Mn3SO6 (R3)

The starting structure is that of Ni3TeO6 (R3), with Ni replaced by Mn, and Te replaced by S.

VASP relaxed the atoms and the lattice in PBE+U, with PBE PAW potentials (O, S, Mn_pv), a 520 eV cutoff, Gaussian smearing of 0.05 eV, U = 3.9 eV on Mn d and 5×5×5 k-points along the computed cell's own vectors. r2SCAN was run once at that geometry, with no U, from the same starting spins. The spins are collinear and spin–orbit coupling is left out, so no moment has an orbital part. An atom's moment is the part within a sphere round it, so the atoms' moments needn't add up to the cell's. In a test, such moments on V to Ni lay typically 0.2 to 0.4 μB from measured ordered moments. In a test, a search of spin orders like the one below ended with antiparallel spins for three in four known antiferromagnets, and with parallel ones for seven in eight ferromagnets.

Computing times, on virtual CPUs of a shared server
Method | k-points | Work | Runs | Total CPU time
PBE+U (VASP) | 5×5×5 | 1 cell of 10 atoms, relaxed | 6 | 10 min
r2SCAN (VASP) | 5×5×5 | 1 cell of 10 atoms, fixed geometry | 1 | 4.2 min
A total includes any relaxation, mostly from another method's geometry, and further runs for band edges, spin states, other properties or references, whose cells and meshes can differ.

The PBE+U formation energy is against the pure elements, each relaxed by the same method but with no U on Mn. It includes the fitted corrections of Wang et al. (2021) that the Materials Project uses: −0.687 eV for each O and −1.668 eV for each Mn. In a test on known compounds, such values lay typically 0.05 eV per atom from measured enthalpies, and over 0.18 in one case of ten. It doesn't show whether the crystal is stable against other compounds.

The crystal is trigonal, R3 (No. 146, hexagonal axes), with a = 5.211 Å, c = 13.348 Å. These and the sites are of the conventional cell, and the computed one has 10 atoms.

Element | Site | Position | Spin moment in PBE+U (μB) | Spin moment in r2SCAN (μB)
O | 9b | 0.3769, 0.2926, 0.1101 | 0.03 | 0.04
O | 9b | 0.0844, 0.3906, 0.2950 | 0.01 | 0.02
S | 3a | 0, 0, 0.7082 | −0.01 | −0.01
Mn | 3a | 0, 0, 0.9978 | 4.59 | 4.49
Mn | 3a | 0, 0, 0.2220 | −4.58 | −4.47
Mn | 3a | 0, 0, 0.4884 | 4.61 | 4.53

Property | Method and value
Net spin moment of the 10-atom cell | PBE+U gives 5.00 μB, r2SCAN gives 5.00 μB
Formation energy | PBE+U gives −1.692 eV/atom
Volume | PBE+U gives 10.46 Å³ per atom

In PBE+U the state given has antiparallel spins that don't cancel, and a gap at the computed k-points. Its spins started with sizes of 5 μB on Mn. The crystal was first relaxed from a start with parallel spins, and two other patterns of signs were then tried at that geometry. The lower lay 43 meV per atom of Mn below the first state, so it was relaxed in its turn and is the one given. The first had parallel spins, with a net moment of 15.00 μB for this cell. An order that wasn't tried may lie lower. The relaxation kept the symmetry of the atoms and their starting spins. Any distortions of under 0.02 Å were then averaged out.